Crystal record: TaAsS (Immm)

TaAsS was derived from TaAsTe (Immm) by replacing Te by S.

Our DFT code relaxed the cell in r2SCAN, with our DFT code's soft PAW datasets, plane waves to 500 eV, Gaussian smearing of 0.1 eV. That geometry also served for RPA@r2SCAN (VASP). A copy was also relaxed with the hybrid HSE06 (our DFT code) and PBEsol (our DFT code).

Computing times, on virtual CPUs of a shared AMD EPYC server
Method | k-points | One run
r2SCAN (our DFT code) | 10×10×10 | 76 s on 1 CPU
r2SCAN (VASP) | 10×10×10 | not given
PBEsol (our DFT code) | 10×10×10 | 43 s on 1 CPU
r2SCAN+SOC (our DFT code) | 10×10×10 | 2.1 min on 2 CPUs
HSE06 (our DFT code) | 8×8×8 | 42 s on 6 CPUs
RPA@r2SCAN (VASP) | n/a | not given
One run is the wall time to compute the 6-atom cell from scratch, at fixed geometry with those k-points, plus any analysis of its bands, orbitals and charges, which differs between methods. The RPA's time for a cell covers about twenty starts of its program, on the primitive cell and several k-meshes, which count as one run.

The formation energy's elemental references include the S8 molecule. The RPA's numerical error is about 5 meV per atom in a crystal with a clear gap and 15 in one without, or at times three times that, so it doesn't resolve smaller differences. HSE06 tends to make a metal's bands too wide and its moments too large, so a GGA is often nearer to measurement. The density of states is a broadened average over interpolated bands, and can be 20% or more from the value at the Fermi level itself.

{"space_group": "Immm (No. 71)", "abc_angstrom": [3.56, 5.024, 11.79], "angles": [90, 90, 90], "sites": [["As", "4g", 0, 0.2437, 0], ["S", "4j", 0.5, 0, 0.2141], ["Ta", "4i", 0, 0, 0.3726]]}

At 0 K, the machine-learned potential PET-MAD-S 1.6 finds no imaginary vibration in a supercell of 48 atoms.

Property | Method and value
Formation energy (eV/atom) | r2SCAN gives −0.731, HSE06 gives −0.728, PBEsol gives −0.691, RPA@r2SCAN gives −0.757
Volume per atom (Å³) | r2SCAN gives 17.57, HSE06 gives 17.33, PBEsol gives 17.01
Density of states at E_F (states/eV per atom) | r2SCAN gives 0.54, HSE06 gives 0.32, PBEsol gives 0.62

It has no band gap in r2SCAN, and the states at the Fermi level are mainly Ta d. It has none in HSE06 either.